Triclinic GaAlB2As4 from first principles

This crystal was built from GaAlB2As4 (Amm2; itself made from AlAs by substitution) by rearranging the B and Ga atoms into a pattern of space group P1.

Method
The geometry is from HSE06 (VASP, 520 eV cutoff). Values from r2SCAN (VASP) and the machine-learned potential PET-OMat-S follow a separate relaxation.

Computing times, on virtual CPUs of a shared Intel Xeon server
Method | k-points | One run
HSE06 (VASP) | 2×2×2 | 5.7 min on 12 CPUs
r2SCAN (VASP) | 5×5×5 | 3.2 min on 16 CPUs
TASK (VASP) | 5×5×5 | 6 min on 4 CPUs
TPSSh (VASP) | 2×2×2 | 4.9 min on 8 CPUs
PET-OMat-S | n/a | under 1 s on 1 CPU
One run is the wall time to compute the 16-atom cell from scratch, at fixed geometry with those k-points, plus any analysis of its bands, orbitals and charges, which differs between methods. Semilocal runs correct the energies, forces and stresses of HSE06 (VASP) and TPSSh (VASP) for a coarse k-mesh, and a single run's time leaves them out.

The HSE06 k-mesh is coarse, which can put its gap about 0.05 eV off.

Properties
Method | Band gap (eV) | Formation energy (eV/atom) | Volume per atom (Å³) | Bulk modulus (GPa)
HSE06 | 1.21 | −0.103 | 18.08 | n/a
r2SCAN | 0.72 | −0.096 | 18.20 | n/a
PET-OMat-S | n/a | 0.004 | 18.68 | 86

In HSE06 the gap is direct in this ordered cell; the valence edge is mainly As p; the conduction edge is mainly B s and As s. PBEsol in the program VASP disagrees on the band gap, giving 0.40 eV.

Stability
At 0 K, PET-OMat-S finds no imaginary vibration at the zone centre. In HSE06 another ordering, of space group Amm2, lies 20 meV/atom lower.

Structure
The crystal is triclinic (P1). Its primitive cell in extended XYZ format, in Å:
16
Lattice="-0.0334 7.4112 0.029 7.4004 -0.0335 -0.0198 -3.7022 3.701 -5.2515" pbc="T T T"
B 3.659 5.506 -2.627
B 0.015 5.556 -2.635
B 3.704 1.859 -2.619
B 5.51 3.657 -0.002
Ga -0.041 9.252 -2.604
Ga 1.825 3.681 -0.001
Al -1.891 11.092 -5.222
Al 1.804 11.077 -5.231
As 5.522 5.408 -1.393
As 1.835 5.542 -1.499
As 0.112 7.263 -3.94
As 3.559 7.369 -3.861
As 3.688 3.678 -3.752
As -0.007 3.874 -3.82
As 5.406 1.957 -1.314
As 2.018 1.825 -1.438